Relaxed structures: TaWMo2Si8

In TaWMo2Si8, every Ta atom was replaced by Ti, V or Nb. Each began in the structure of TaWMo2Si8, and the atoms and the lattice relaxed within its symmetry.

TaWMo2Si8 (Pmmm), relaxed in optPBE-vdW (VASP):
{"group": "Pmmm", "cell": {"a": 3.249, "b": 6.526, "c": 7.99}, "sites": [["Mo", "2m", 0, 0.2521, 0], ["Si", "2s", 0.5, 0, 0.1622], ["Si", "2t", 0.5, 0.5, 0.164], ["Si", "4u", 0, 0.2542, 0.3324], ["Ta", "1d", 0.5, 0, 0.5], ["W", "1h", 0.5, 0.5, 0.5]]}

TaWMo2Si8 (Pmmm), relaxed in r2SCAN+SOC (our DFT code):
{"group": "Pmmm", "cell": {"a": 3.212, "b": 6.454, "c": 7.899}, "sites": [["Mo", "2m", 0, 0.2519, 0], ["Si", "2s", 0.5, 0, 0.1628], ["Si", "2t", 0.5, 0.5, 0.1643], ["Si", "4u", 0, 0.2542, 0.3321], ["Ta", "1d", 0.5, 0, 0.5], ["W", "1h", 0.5, 0.5, 0.5]]}

TaWMo2Si8 (Pmmm), relaxed in HSE06 (our DFT code):
{"group": "Pmmm", "cell": {"a": 3.2, "b": 6.445, "c": 7.895}, "sites": [["Mo", "2m", 0, 0.2519, 0], ["Si", "2s", 0.5, 0, 0.1616], ["Si", "2t", 0.5, 0.5, 0.1631], ["Si", "4u", 0, 0.2547, 0.332], ["Ta", "1d", 0.5, 0, 0.5], ["W", "1h", 0.5, 0.5, 0.5]]}

TaWMo2Si8 (Pmmm), relaxed in HSEsol (our DFT code):
{"group": "Pmmm", "cell": {"a": 3.183, "b": 6.412, "c": 7.862}, "sites": [["Mo", "2m", 0, 0.2519, 0], ["Si", "2s", 0.5, 0, 0.1618], ["Si", "2t", 0.5, 0.5, 0.1632], ["Si", "4u", 0, 0.2545, 0.332], ["Ta", "1d", 0.5, 0, 0.5], ["W", "1h", 0.5, 0.5, 0.5]]}

TiWMo2Si8 (Pmmm), relaxed in PBEsol (our DFT code):
{"group": "Pmmm", "cell": {"a": 3.189, "b": 6.385, "c": 7.906}, "sites": [["Mo", "2m", 0, 0.2515, 0], ["Si", "2s", 0.5, 0, 0.1645], ["Si", "2t", 0.5, 0.5, 0.1652], ["Si", "4u", 0, 0.2503, 0.3335], ["Ti", "1d", 0.5, 0, 0.5], ["W", "1h", 0.5, 0.5, 0.5]]}

TiWMo2Si8 (Pmmm), relaxed in r2SCAN+SOC (our DFT code):
{"group": "Pmmm", "cell": {"a": 3.202, "b": 6.406, "c": 7.902}, "sites": [["Mo", "2m", 0, 0.2516, 0], ["Si", "2s", 0.5, 0, 0.1643], ["Si", "2t", 0.5, 0.5, 0.1651], ["Si", "4u", 0, 0.251, 0.3334], ["Ti", "1d", 0.5, 0, 0.5], ["W", "1h", 0.5, 0.5, 0.5]]}

TiWMo2Si8 (Pmmm), relaxed in HSE06 (our DFT code):
{"group": "Pmmm", "cell": {"a": 3.191, "b": 6.394, "c": 7.892}, "sites": [["Mo", "2m", 0, 0.2516, 0], ["Si", "2s", 0.5, 0, 0.163], ["Si", "2t", 0.5, 0.5, 0.1641], ["Si", "4u", 0, 0.2515, 0.3336], ["Ti", "1d", 0.5, 0, 0.5], ["W", "1h", 0.5, 0.5, 0.5]]}

TiWMo2Si8 (Pmmm), relaxed in HSEsol (our DFT code):
{"group": "Pmmm", "cell": {"a": 3.173, "b": 6.361, "c": 7.858}, "sites": [["Mo", "2m", 0, 0.2515, 0], ["Si", "2s", 0.5, 0, 0.1631], ["Si", "2t", 0.5, 0.5, 0.1642], ["Si", "4u", 0, 0.2511, 0.3338], ["Ti", "1d", 0.5, 0, 0.5], ["W", "1h", 0.5, 0.5, 0.5]]}

VWMo2Si8 (Pmmm), relaxed in PBEsol (our DFT code):
{"group": "Pmmm", "cell": {"a": 3.176, "b": 6.338, "c": 7.814}, "sites": [["Mo", "2m", 0, 0.2498, 0], ["Si", "2s", 0.5, 0, 0.1678], ["Si", "2t", 0.5, 0.5, 0.1666], ["Si", "4u", 0, 0.2436, 0.3371], ["V", "1d", 0.5, 0, 0.5], ["W", "1h", 0.5, 0.5, 0.5]]}

VWMo2Si8 (Pmmm), relaxed in r2SCAN+SOC (our DFT code):
{"group": "Pmmm", "cell": {"a": 3.184, "b": 6.36, "c": 7.807}, "sites": [["Mo", "2m", 0, 0.2497, 0], ["Si", "2s", 0.5, 0, 0.1679], ["Si", "2t", 0.5, 0.5, 0.1666], ["Si", "4u", 0, 0.2435, 0.3374], ["V", "1d", 0.5, 0, 0.5], ["W", "1h", 0.5, 0.5, 0.5]]}

VWMo2Si8 (Pmmm), relaxed in HSE06 (our DFT code):
{"group": "Pmmm", "cell": {"a": 3.175, "b": 6.337, "c": 7.797}, "sites": [["Mo", "2m", 0, 0.2497, 0], ["Si", "2s", 0.5, 0, 0.1669], ["Si", "2t", 0.5, 0.5, 0.1661], ["Si", "4u", 0, 0.243, 0.3377], ["V", "1d", 0.5, 0, 0.5], ["W", "1h", 0.5, 0.5, 0.5]]}

VWMo2Si8 (Pmmm), relaxed in HSEsol (our DFT code):
{"group": "Pmmm", "cell": {"a": 3.158, "b": 6.302, "c": 7.764}, "sites": [["Mo", "2m", 0, 0.2497, 0], ["Si", "2s", 0.5, 0, 0.167], ["Si", "2t", 0.5, 0.5, 0.1661], ["Si", "4u", 0, 0.2428, 0.3378], ["V", "1d", 0.5, 0, 0.5], ["W", "1h", 0.5, 0.5, 0.5]]}

NbWMo2Si8 (Pmmm), relaxed in PBEsol (our DFT code):
{"group": "Pmmm", "cell": {"a": 3.204, "b": 6.424, "c": 7.914}, "sites": [["Mo", "2m", 0, 0.2517, 0], ["Nb", "1d", 0.5, 0, 0.5], ["Si", "2s", 0.5, 0, 0.1629], ["Si", "2t", 0.5, 0.5, 0.1644], ["Si", "4u", 0, 0.2533, 0.332], ["W", "1h", 0.5, 0.5, 0.5]]}

NbWMo2Si8 (Pmmm), relaxed in optPBE-vdW (VASP):
{"group": "Pmmm", "cell": {"a": 3.251, "b": 6.518, "c": 7.997}, "sites": [["Mo", "2m", 0, 0.2519, 0], ["Nb", "1d", 0.5, 0, 0.5], ["Si", "2s", 0.5, 0, 0.1623], ["Si", "2t", 0.5, 0.5, 0.1641], ["Si", "4u", 0, 0.2536, 0.3327], ["W", "1h", 0.5, 0.5, 0.5]]}

NbWMo2Si8 (Pmmm), relaxed in r2SCAN+SOC (our DFT code):
{"group": "Pmmm", "cell": {"a": 3.215, "b": 6.451, "c": 7.91}, "sites": [["Mo", "2m", 0, 0.2518, 0], ["Nb", "1d", 0.5, 0, 0.5], ["Si", "2s", 0.5, 0, 0.1626], ["Si", "2t", 0.5, 0.5, 0.1644], ["Si", "4u", 0, 0.254, 0.3322], ["W", "1h", 0.5, 0.5, 0.5]]}

NbWMo2Si8 (Pmmm), relaxed in HSE06 (our DFT code):
{"group": "Pmmm", "cell": {"a": 3.205, "b": 6.431, "c": 7.901}, "sites": [["Mo", "2m", 0, 0.2518, 0], ["Nb", "1d", 0.5, 0, 0.5], ["Si", "2s", 0.5, 0, 0.1618], ["Si", "2t", 0.5, 0.5, 0.1634], ["Si", "4u", 0, 0.2538, 0.3324], ["W", "1h", 0.5, 0.5, 0.5]]}

NbWMo2Si8 (Pmmm), relaxed in HSEsol (our DFT code):
{"group": "Pmmm", "cell": {"a": 3.188, "b": 6.397, "c": 7.869}, "sites": [["Mo", "2m", 0, 0.2517, 0], ["Nb", "1d", 0.5, 0, 0.5], ["Si", "2s", 0.5, 0, 0.1619], ["Si", "2t", 0.5, 0.5, 0.1635], ["Si", "4u", 0, 0.2537, 0.3324], ["W", "1h", 0.5, 0.5, 0.5]]}

NbWMo2Si8 (Pmmm), relaxed in optB88-vdW (CP2K):
{"group": "Pmmm", "cell": {"a": 3.253, "b": 6.52, "c": 7.99}, "sites": [["Mo", "2m", 0, 0.252, 0], ["Nb", "1d", 0.5, 0, 0.5], ["Si", "2s", 0.5, 0, 0.1618], ["Si", "2t", 0.5, 0.5, 0.1639], ["Si", "4u", 0, 0.2539, 0.3329], ["W", "1h", 0.5, 0.5, 0.5]]}
